Relaxed structures: WMoCuAl5

The amount of Ge in WMoCuAl5 was varied, by putting it in place of one Al atom (next to 6 Al, 2 Cu, 2 Mo and 2 W) in cells of 32, 16 and 8 atoms. In each cell the atoms and the lattice relaxed.

Ge substituting for Al (next to 6 Al, 2 Cu, 2 Mo and 2 W) in WMoCuAl5 (P4/mmm), 5% Ge, relaxed in PBEsol (VASP):
32
Lattice="7.5018 0 0 0 -7.5335 0 -3.7509 -3.7668 -8.1584" pbc="T T T"
W 3.751 -11.266 -8.156
W 3.751 -7.568 -8.156
W 0 -7.531 -8.152
W 0 -3.769 -8.152
Ge 3.751 -9.417 -6.054
Al 0 -9.417 -6.017
Al -1.871 -7.531 -6.027
Al 1.871 -7.531 -6.027
Al 0 -5.65 -6.028
Al 3.751 -5.65 -6.024
Al -1.871 -3.77 -6.027
Al 1.871 -3.77 -6.027
Mo 1.939 -9.417 -4.106
Mo 5.563 -9.417 -4.106
Cu 0 -7.567 -4.06
Mo -1.864 -5.65 -4.09
Mo 1.864 -5.65 -4.09
Cu 0 -3.733 -4.06
Cu 3.751 -7.479 -3.971
Cu 3.751 -3.821 -3.971
Al 0 -5.65 -2.15
Al 0 -1.883 -2.155
Al 1.868 -7.541 -2.14
Al 5.634 -7.541 -2.14
Al 3.751 -5.65 -2.131
Al 1.868 -3.759 -2.14
Al 5.634 -3.759 -2.14
Al 3.751 -1.883 -2.104
Al 1.901 -5.65 -0.061
Al 5.601 -5.65 -0.061
Al 1.854 -1.883 -0.006
Al 5.648 -1.883 -0.006

Ge substituting for Al (next to 6 Al, 2 Cu, 2 Mo and 2 W) in WMoCuAl5 (P4/mmm), 10% Ge, relaxed in PBEsol (VASP):
16
Lattice="-3.7099 3.8106 0 -3.7099 -3.8106 0 0 3.8106 8.1612" pbc="T T T"
W -3.71 -3.673 0.006
W -3.71 -0.138 0.006
Ge -3.71 -1.905 2.091
Al -5.565 0 2.12
Al -1.855 0 2.12
Al -3.71 1.905 2.134
Mo -5.63 1.905 4.039
Mo -1.79 1.905 4.039
Cu -3.71 0.084 4.202
Cu -3.71 3.727 4.202
Al -3.71 1.905 6.038
Al -5.565 3.811 6.029
Al -1.855 3.811 6.029
Al -3.71 5.716 6.018
Al -5.426 5.716 8.108
Al -1.994 5.716 8.108

Ge substituting for Al (next to 6 Al, 2 Cu, 2 Mo and 2 W) in WMoCuAl5 (P4/mmm), 20% Ge, relaxed in PBEsol (VASP):
8
Lattice="3.6827 0 0 0 3.8495 0 0 0 8.1332" pbc="T T T"
W 0 0 0.011
Al 1.841 0 2.111
Ge 0 1.925 2.078
Mo 1.841 1.925 3.997
Cu 0 0 4.269
Al 1.841 0 6.009
Al 0 1.925 6.014
Al 1.841 1.925 8.044
